Crystal record: Li7Fe4VO12 (C2)

The starting structure is that of Li7Fe5O12 (C2), with the Fe on one of its sites replaced by V.

VASP relaxed the atoms and the lattice in PBE+U, with PBE PAW potentials (Li_sv, O, V_pv, Fe_pv), a 520 eV cutoff, Gaussian smearing of 0.05 eV, U = 3.25 eV on V d, U = 5.3 eV on Fe d and 5×5×3 k-points along the computed cell's own vectors. r2SCAN was run once at that geometry, with no U, from the same starting spins. The spins are collinear and spin–orbit coupling is left out, so no moment has an orbital part. An atom's moment is the part within a sphere round it, so the atoms' moments needn't add up to the cell's. In a test, such moments on V to Ni lay typically 0.2 to 0.4 μB from measured ordered moments. In a test, a search of spin orders like the one below ended with antiparallel spins for three in four known antiferromagnets, and with parallel ones for seven in eight ferromagnets.

Computing times, on virtual CPUs of a shared server
Method | k-points | Work | Runs | Total CPU time
PBE+U (VASP) | 5×5×3 | 1 cell of 24 atoms, relaxed | 6 | 2.2 h
r2SCAN (VASP) | 5×5×3 | 1 cell of 24 atoms, fixed geometry | 1 | 64 min
A total includes any relaxation, mostly from another method's geometry, and further runs for band edges, spin states, other properties or references, whose cells and meshes can differ.

The PBE+U formation energy is against the pure elements, each relaxed by the same method but with no U on V or Fe. It includes the fitted corrections of Wang et al. (2021) that the Materials Project uses: −0.687 eV for each O, −1.700 eV for each V and −2.256 eV for each Fe. In a test on known compounds, such values lay typically 0.05 eV per atom from measured enthalpies, and over 0.18 in one case of ten. It doesn't show whether the crystal is stable against other compounds.

Property | Method and value
Net spin moment of the 24-atom cell | PBE+U gives 0.00 μB, r2SCAN gives 0.00 μB
Formation energy | PBE+U gives −2.111 eV/atom
Volume | PBE+U gives 9.01 Å³ per atom

In PBE+U the state given has antiparallel spins that cancel, and a gap at the computed k-points. Its spins started with sizes of 5 μB on Fe. The crystal was first relaxed from a start with parallel spins, and two other patterns of signs were then tried at that geometry. The lower lay 76 meV per atom of Fe below the first state, so it was relaxed in its turn and is the one given. The first had parallel spins, with a net moment of 20.00 μB for this cell. An order that wasn't tried may lie lower. The relaxation kept the symmetry of the atoms and their starting spins. Any distortions of under 0.02 Å were then averaged out.

The crystal is monoclinic, C2 (No. 5), with a = 5.228 Å, b = 8.694 Å, c = 9.606 Å, β = 98.1°. These and the sites are of the conventional cell, and the computed one has 24 atoms.

Element | Site | Position | Spin moment in PBE+U (μB) | Spin moment in r2SCAN (μB)
Li | 2a | 0, 0.7553, 0 | 0.00 | 0.00
Li | 4c | 0.2474, 0.5900, 0.2429 | 0.00 | 0.00
Li | 4c | 0.2480, 0.9100, 0.2471 | 0.00 | 0.00
Li | 2b | 0, 0.2489, 1/2 | 0.00 | 0.00
Li | 2a | 0, 0.0825, 0 | 0.00 | 0.00
O | 4c | 0.3311, 0.4115, 0.1123 | −0.09 | −0.12
O | 4c | 0.0916, 0.7486, 0.3691 | 0.10 | 0.12
O | 4c | 0.3777, 0.0755, 0.1160 | −0.05 | −0.06
O | 4c | 0.1447, 0.4157, 0.3819 | 0.09 | 0.11
O | 4c | 0.0984, 0.2619, 0.8750 | −0.12 | −0.16
O | 4c | 0.1419, 0.0810, 0.3777 | 0.09 | 0.11
V | 2a | 0, 0.4304, 0 | −0.04 | −0.04
Fe | 2b | 0, 0.9203, 1/2 | 4.25 | 4.06
Fe | 4c | 0.2387, 0.2485, 0.2468 | −4.24 | −4.05
Fe | 2b | 0, 0.5772, 1/2 | 4.24 | 4.05